Relaxed structures: NbWC

In NbWC, every W atom was replaced by Si, Ti or V. Each began in the structure of NbWC, and the atoms and the lattice relaxed within its symmetry.

NbWC (P4/nmm), relaxed in optB86b-vdW (VASP):
{"group": "P4/nmm", "origin": 2, "cell": {"a": 3.211, "c": 7.65}, "sites": [["C", "2c", 0.25, 0.25, 0.1413], ["Nb", "2c", 0.25, 0.25, 0.8579], ["W", "2c", 0.25, 0.25, 0.4138]]}

NbWC (P4/nmm), relaxed in mBEEF (VASP):
{"group": "P4/nmm", "origin": 2, "cell": {"a": 3.184, "c": 7.583}, "sites": [["C", "2c", 0.25, 0.25, 0.1405], ["Nb", "2c", 0.25, 0.25, 0.8585], ["W", "2c", 0.25, 0.25, 0.4132]]}

NbWC (P4/nmm), relaxed in rSCAN (VASP):
{"group": "P4/nmm", "origin": 2, "cell": {"a": 3.216, "c": 7.617}, "sites": [["C", "2c", 0.25, 0.25, 0.1424], ["Nb", "2c", 0.25, 0.25, 0.858], ["W", "2c", 0.25, 0.25, 0.4149]]}

NbSiC (P4/nmm), relaxed in optB86b-vdW (VASP):
{"group": "P4/nmm", "origin": 2, "cell": {"a": 3.27, "c": 6.786}, "sites": [["C", "2c", 0.25, 0.25, 0.154], ["Nb", "2c", 0.25, 0.25, 0.8373], ["Si", "2c", 0.25, 0.25, 0.4313]]}

NbSiC (P4/nmm), relaxed in mBEEF (VASP):
{"group": "P4/nmm", "origin": 2, "cell": {"a": 3.238, "c": 6.687}, "sites": [["C", "2c", 0.25, 0.25, 0.153], ["Nb", "2c", 0.25, 0.25, 0.8351], ["Si", "2c", 0.25, 0.25, 0.4311]]}

NbSiC (P4/nmm), relaxed in rSCAN (VASP):
{"group": "P4/nmm", "origin": 2, "cell": {"a": 3.274, "c": 6.736}, "sites": [["C", "2c", 0.25, 0.25, 0.1547], ["Nb", "2c", 0.25, 0.25, 0.8347], ["Si", "2c", 0.25, 0.25, 0.4314]]}

NbTiC (P4/nmm), relaxed in PBEsol (our DFT code):
{"group": "P4/nmm", "origin": 2, "cell": {"a": 3.128, "c": 8.15}, "sites": [["C", "2c", 0.25, 0.25, 0.1392], ["Nb", "2c", 0.25, 0.25, 0.8728], ["Ti", "2c", 0.25, 0.25, 0.3973]]}

NbTiC (P4/nmm), relaxed in optB86b-vdW (VASP):
{"group": "P4/nmm", "origin": 2, "cell": {"a": 3.156, "c": 8.179}, "sites": [["C", "2c", 0.25, 0.25, 0.1404], ["Nb", "2c", 0.25, 0.25, 0.8716], ["Ti", "2c", 0.25, 0.25, 0.3989]]}

NbTiC (P4/nmm), relaxed in mBEEF (VASP):
{"group": "P4/nmm", "origin": 2, "cell": {"a": 3.134, "c": 8.179}, "sites": [["C", "2c", 0.25, 0.25, 0.139], ["Nb", "2c", 0.25, 0.25, 0.8743], ["Ti", "2c", 0.25, 0.25, 0.3969]]}

NbTiC (P4/nmm), relaxed in rSCAN (VASP):
{"group": "P4/nmm", "origin": 2, "cell": {"a": 3.163, "c": 8.187}, "sites": [["C", "2c", 0.25, 0.25, 0.1406], ["Nb", "2c", 0.25, 0.25, 0.8723], ["Ti", "2c", 0.25, 0.25, 0.3987]]}

NbVC (P4/nmm), relaxed in optB86b-vdW (VASP):
{"group": "P4/nmm", "origin": 2, "cell": {"a": 3.17, "c": 7.308}, "sites": [["C", "2c", 0.25, 0.25, 0.1509], ["Nb", "2c", 0.25, 0.25, 0.8507], ["V", "2c", 0.25, 0.25, 0.4241]]}

NbVC (P4/nmm), relaxed in mBEEF (VASP):
{"group": "P4/nmm", "origin": 2, "cell": {"a": 3.148, "c": 7.28}, "sites": [["C", "2c", 0.25, 0.25, 0.1487], ["Nb", "2c", 0.25, 0.25, 0.852], ["V", "2c", 0.25, 0.25, 0.4237]]}

NbVC (P4/nmm), relaxed in rSCAN (VASP):
{"group": "P4/nmm", "origin": 2, "cell": {"a": 3.175, "c": 7.307}, "sites": [["C", "2c", 0.25, 0.25, 0.1508], ["Nb", "2c", 0.25, 0.25, 0.8508], ["V", "2c", 0.25, 0.25, 0.4234]]}
